Crystal record: Ta4Re (R-3m)

Ta4Re was modelled from V4W (R-3m) by replacing V by Ta, then replacing W by Re.

We optimised the atoms and lattice with plane-wave r2SCAN in our DFT code, keeping the symmetry. We then ran RPA@r2SCAN (VASP) on the result. For comparison we relaxed it with the hybrid HSE06 (our DFT code) and PBEsol (our DFT code).

Computing times, on virtual CPUs of a shared AMD EPYC server
Method | k-points | One run
r2SCAN (our DFT code) | 10×10×10 | 38 s on 1 CPU
r2SCAN (GPAW) | 10×10×10 | not given
PBEsol (our DFT code) | 10×10×10 | 30 s on 1 CPU
r2SCAN+rVV10 (our DFT code) | 10×10×10 | 35 s on 1 CPU
OFR2 (VASP) | 10×10×10 | not given
HSE06 (our DFT code) | 8×8×8 | 32 s on 6 CPUs
HSE03 (our DFT code) | 8×8×8 | 31 s on 6 CPUs
RPA@r2SCAN (VASP) | n/a | not given
One run is the wall time to compute the 5-atom cell from scratch, at fixed geometry with those k-points, plus any analysis of its bands, orbitals and charges, which differs between methods. The RPA's time for a cell covers about twenty starts of its program, on the primitive cell and several k-meshes, which count as one run.

The RPA's numerical error is about 5 meV per atom in a crystal with a clear gap and 15 in one without, or at times three times that, so it doesn't resolve smaller differences. HSE06 tends to make a metal's bands too wide and its moments too large, so a GGA is often nearer to measurement. The density of states is a broadened average over interpolated bands, and can be 20% or more from the value at the Fermi level itself.

{"space_group": "R-3m (No. 166, hexagonal axes)", "abc_angstrom": [4.58, 4.58, 14.179], "angles": [90, 90, 120], "sites": [["Ta", "6c", 0, 0, 0.1947], ["Ta", "6c", 0, 0, 0.3968], ["Re", "3a", 0, 0, 0]]}

At 0 K, r2SCAN finds no imaginary vibration at the zone centre.

Property | r2SCAN | HSE06 | PBEsol | RPA@r2SCAN
Formation energy (eV/atom) | −0.225 | −0.266 | −0.192 | −0.189
Volume per atom (Å³) | 17.17 | 17.20 | 16.86 | n/a
Bulk modulus (GPa) | n/a | 238 | 241 | n/a
Density of states at E_F (states/eV per atom) | 0.83 | 0.69 | 0.87 | n/a
Shear modulus (GPa) | n/a | 82 | 79 | n/a
Debye temperature from elasticity (K) | n/a | 280 | 273 | n/a
Highest phonon at Γ (cm⁻¹) | 193 | 197 | 192 | n/a

It has no band gap in r2SCAN, and the states at the Fermi level are mainly Ta d. It has none in HSE06 or HSE03 either.